Relaxed structures: AlCuO2

In AlCuO2 at 3 GPa, every Al atom was replaced by Sc or In. Each began in the structure of AlCuO2, and the atoms and the lattice relaxed at 3 GPa within its symmetry.

AlCuO2 (P63/mmc), at 3 GPa, relaxed in PBE (GPAW):
{"group": "P6_3/mmc", "cell": {"a": 2.866, "c": 11.426}, "sites": [["Al", "2a", 0, 0, 0], ["Cu", "2c", "1/3", "2/3", 0.25], ["O", "4f", "1/3", "2/3", 0.0851]]}

ScCuO2 (P63/mmc), at 3 GPa, relaxed in PBE (GPAW) (doubtful):
{"group": "P6_3/mmc", "cell": {"a": 3.207, "c": 11.463}, "sites": [["Cu", "2c", "1/3", "2/3", 0.25], ["O", "4f", "1/3", "2/3", 0.089], ["Sc", "2a", 0, 0, 0]]}

InCuO2 (P63/mmc), at 3 GPa, relaxed in PBE (GPAW):
{"group": "P6_3/mmc", "cell": {"a": 3.31, "c": 11.685}, "sites": [["Cu", "2c", "1/3", "2/3", 0.25], ["In", "2a", 0, 0, 0], ["O", "4f", "1/3", "2/3", 0.0914]]}
